Relaxed structures: Sn2S3Se

Hydrostatic pressure was applied to Sn2S3Se. The atoms and the lattice relaxed at each pressure.

Sn2S3Se (P3m1), at 2 GPa, relaxed in PBE+D3(BJ) (VASP):
{"group": "P3m1", "cell": {"a": 3.682, "c": 11.261}, "sites": [["S", "1a", 0, 0, 0.4926], ["S", "1b", "1/3", "2/3", 0.2624], ["S", "1c", "2/3", "1/3", 0.7529], ["Se", "1a", 0, 0, 0.9873], ["Sn", "1b", "1/3", "2/3", 0.6227], ["Sn", "1c", "2/3", "1/3", 0.1321]]}

Sn2S3Se (P3m1), at 4 GPa, relaxed in PBE+D3(BJ) (VASP):
{"group": "P3m1", "cell": {"a": 3.657, "c": 10.993}, "sites": [["S", "1a", 0, 0, 0.4894], ["S", "1b", "1/3", "2/3", 0.2656], ["S", "1c", "2/3", "1/3", 0.7561], ["Se", "1a", 0, 0, 0.9839], ["Sn", "1b", "1/3", "2/3", 0.6227], ["Sn", "1c", "2/3", "1/3", 0.1323]]}
